Relaxed structures: Si3C

In Si3C, one C atom in 8 was replaced by B, O or As. All runs used one cell of 32 atoms, in which the atoms and the lattice relaxed.

Si3C (P-1), relaxed in r2SCAN (VASP):
{"group": "P-1", "cell": {"a": 3.421, "b": 6.049, "c": 6.151, "alpha": 99.93, "beta": 90.02, "gamma": 106.42}, "sites": [["C", "2i", 0.4743, 0.9485, 0.1151], ["Si", "2i", 0.0221, 0.044, 0.2966], ["Si", "2i", 0.2247, 0.4495, 0.3851], ["Si", "2i", 0.3062, 0.6124, 0.082]]}

Si3C (P-1), relaxed in PBE (Quantum ESPRESSO):
{"group": "P-1", "cell": {"a": 3.415, "b": 6.07, "c": 6.19, "alpha": 99.86, "beta": 90.03, "gamma": 106.3}, "sites": [["C", "2i", 0.475, 0.9497, 0.1125], ["Si", "2i", 0.0213, 0.0422, 0.2953], ["Si", "2i", 0.2243, 0.4489, 0.3835], ["Si", "2i", 0.3074, 0.6147, 0.0822]]}

B substituting for C in Si3C (P-1), 1 in 8, relaxed in r2SCAN (VASP):
32
Lattice="5.8633 -5.0969 0.0001 4.7969 1.6984 6.0452 -1.0647 -6.7947 6.0447" pbc="T T T"
Si 3.511 -3.389 0.51
Si 5.776 -5.103 1.798
Si 2.201 -3.406 2.325
Si 2.171 -0.002 2.313
Si 2.64 -1.697 3.707
Si 2.602 -5.08 3.766
Si 4.841 -8.479 4.232
Si 4.866 -5.099 4.247
Si 4.892 -1.72 4.24
C 5.285 -6.795 5.235
C 5.2 -10.184 5.348
C 5.217 -0.016 5.345
C 5.232 -3.393 5.359
Si 7.174 -6.805 5.499
Si 1.247 -5.097 5.553
Si 7.152 -3.396 5.553
Si 2.408 -6.79 6.544
Si 8.298 -5.108 6.561
Si 2.447 -3.4 6.557
B 4.417 -6.792 6.704
C 4.359 -0.01 6.745
C 4.361 -10.227 6.756
C 4.372 -3.357 6.754
Si 4.727 -1.696 7.836
Si 4.748 -8.542 7.866
Si 4.735 -5.044 7.869
Si 7.014 -8.524 8.385
Si 6.999 -5.059 8.389
Si 7.408 -10.218 9.787
Si 7.364 -6.79 9.768
Si 3.805 -5.087 10.296
Si 6.058 -6.789 11.592

B substituting for C in Si3C (P-1), 1 in 8, relaxed in PBE (Quantum ESPRESSO):
32
Lattice="5.8904 -5.1173 -0.0017 4.8175 1.7053 6.0568 -1.0716 -6.822 6.0579" pbc="T T T"
Si 3.536 -3.401 0.501
Si 5.801 -5.122 1.797
Si 2.216 -3.422 2.324
Si 2.186 -0.001 2.309
Si 2.648 -1.704 3.718
Si 2.608 -5.1 3.781
Si 4.861 -8.514 4.242
Si 4.889 -5.117 4.257
Si 4.916 -1.727 4.251
C 5.301 -6.822 5.251
C 5.212 -10.224 5.368
C 5.245 -3.407 5.382
C 5.23 -0.017 5.368
Si 7.198 -6.832 5.515
Si 1.242 -5.118 5.574
Si 7.174 -3.409 5.573
Si 2.431 -6.817 6.548
Si 8.344 -5.129 6.566
Si 2.465 -3.415 6.563
B 4.445 -6.819 6.707
C 4.386 -0.01 6.749
C 4.389 -10.267 6.759
C 4.399 -3.371 6.758
Si 4.745 -1.703 7.85
Si 4.767 -8.574 7.874
Si 4.751 -5.064 7.879
Si 7.05 -8.56 8.397
Si 7.033 -5.076 8.4
Si 7.433 -10.261 9.813
Si 7.386 -6.817 9.79
Si 3.822 -5.107 10.32
Si 6.073 -6.815 11.625

O substituting for C in Si3C (P-1), 1 in 8, relaxed in r2SCAN (VASP):
32
Lattice="5.7695 -5.021 0.0717 4.797 1.6748 6.2299 -0.9673 -6.6878 6.1504" pbc="T T T"
Si 3.393 -3.319 0.629
Si 5.797 -5.029 1.788
Si 2.154 -3.146 2.516
Si 2.585 -1.272 3.828
Si 2.608 -4.922 3.911
Si 8.346 -3.804 3.918
Si 4.797 -8.442 4.223
Si 4.918 -4.926 4.228
Si 4.786 -1.729 4.516
C 5.234 -6.695 5.078
C 5.134 -10.002 5.527
C 5.178 -3.346 5.583
C 5.168 -0.048 5.561
Si 7.069 -6.704 5.735
Si 1.273 -5.102 5.777
Si 7.095 -3.322 5.768
O 4.075 -6.66 5.937
Si 2.398 -3.361 6.785
C 4.327 -10.087 6.947
Si 8.135 -5.018 6.864
C 4.3 -0.014 6.944
C 4.339 -3.282 6.982
Si 1.424 -6.674 7.458
Si 3.802 -6.694 7.571
Si 4.714 -1.648 8.028
Si 4.72 -8.687 8.354
Si 4.698 -4.716 8.371
Si 6.993 -8.593 8.794
Si 6.955 -4.98 8.758
Si 7.296 -6.744 10.135
Si 3.806 -4.987 10.673
Si 6.069 -6.592 12.044

O substituting for C in Si3C (P-1), 1 in 8, relaxed in PBE (Quantum ESPRESSO):
32
Lattice="5.7925 -5.0232 0.0734 4.8191 1.6772 6.2503 -0.9718 -6.6932 6.1694" pbc="T T T"
Si 3.42 -3.31 0.625
Si 5.811 -5.034 1.8
Si 2.164 -3.148 2.515
Si 2.593 -1.274 3.839
Si 2.619 -4.921 3.929
Si 8.379 -3.812 3.922
Si 4.821 -8.461 4.235
Si 4.944 -4.92 4.243
Si 4.811 -1.727 4.533
C 5.236 -6.701 5.104
C 5.15 -10.016 5.559
C 5.196 -3.344 5.61
C 5.185 -0.043 5.591
Si 7.08 -6.712 5.751
Si 1.274 -5.133 5.8
Si 7.119 -3.308 5.775
O 4.078 -6.665 5.957
Si 2.423 -3.367 6.793
Si 8.179 -5.017 6.87
C 4.354 -10.096 6.957
C 4.37 -3.282 6.987
C 4.326 -0.013 6.951
Si 1.424 -6.677 7.536
Si 3.818 -6.699 7.616
Si 4.732 -1.648 8.045
Si 4.743 -8.708 8.387
Si 4.72 -4.7 8.402
Si 7.034 -8.597 8.812
Si 6.993 -4.979 8.776
Si 7.327 -6.749 10.17
Si 3.825 -4.994 10.711
Si 6.089 -6.569 12.088

As substituting for C in Si3C (P-1), 1 in 8, relaxed in r2SCAN (VASP):
32
Lattice="5.8317 -5.2814 -0.0266 4.7441 1.7604 6.0757 -1.0934 -7.0487 6.1089" pbc="T T T"
Si 3.475 -3.531 0.499
Si 5.725 -5.329 1.763
Si 2.189 -3.54 2.345
Si 2.126 -0.001 2.434
Si 2.57 -5.257 3.747
Si 2.626 -1.796 3.669
Si 4.778 -8.806 4.191
Si 4.839 -5.249 4.22
Si 4.839 -1.828 4.309
C 5.311 -7.044 5.086
C 5.129 -10.541 5.378
C 5.192 -3.497 5.403
C 5.16 -0.064 5.367
Si 7.188 -7.049 5.484
Si 1.213 -5.207 5.556
Si 7.123 -3.511 5.585
Si 2.021 -7.041 6.548
Si 8.192 -5.289 6.538
Si 2.377 -3.512 6.581
C 4.312 -10.645 6.799
C 4.318 -3.422 6.787
C 4.299 -0.033 6.757
As 4.313 -7.045 6.867
Si 4.665 -1.724 7.85
Si 4.752 -9.159 8.077
Si 4.722 -4.925 8.074
Si 7.015 -8.844 8.465
Si 6.987 -5.236 8.453
Si 7.324 -10.581 9.84
Si 7.229 -7.03 9.779
Si 3.741 -5.249 10.427
Si 5.97 -7.131 11.651

As substituting for C in Si3C (P-1), 1 in 8, relaxed in PBE (Quantum ESPRESSO):
32
Lattice="5.8524 -5.2982 -0.026 4.7616 1.7658 6.1109 -1.098 -7.0729 6.1455" pbc="T T T"
Si 3.499 -3.544 0.501
Si 5.736 -5.349 1.766
Si 2.199 -3.555 2.353
Si 2.13 0 2.446
Si 2.64 -1.803 3.689
Si 2.576 -5.274 3.774
Si 4.792 -8.835 4.219
Si 4.859 -5.263 4.251
Si 4.863 -1.836 4.345
C 5.329 -7.067 5.105
C 5.135 -10.579 5.426
C 5.17 -0.069 5.416
Si 7.21 -7.073 5.51
C 5.201 -3.505 5.452
Si 1.206 -5.222 5.589
Si 7.14 -3.52 5.622
Si 2.025 -7.064 6.583
Si 8.228 -5.308 6.57
Si 2.394 -3.523 6.612
C 4.336 -10.686 6.825
C 4.341 -3.426 6.81
C 4.322 -0.037 6.781
As 4.337 -7.066 6.914
Si 4.676 -1.728 7.888
Si 4.773 -9.212 8.131
Si 4.735 -4.917 8.129
Si 7.052 -8.876 8.511
Si 7.017 -5.251 8.496
Si 7.243 -7.053 9.837
Si 7.347 -10.617 9.906
Si 3.76 -5.267 10.503
Si 5.982 -7.162 11.724
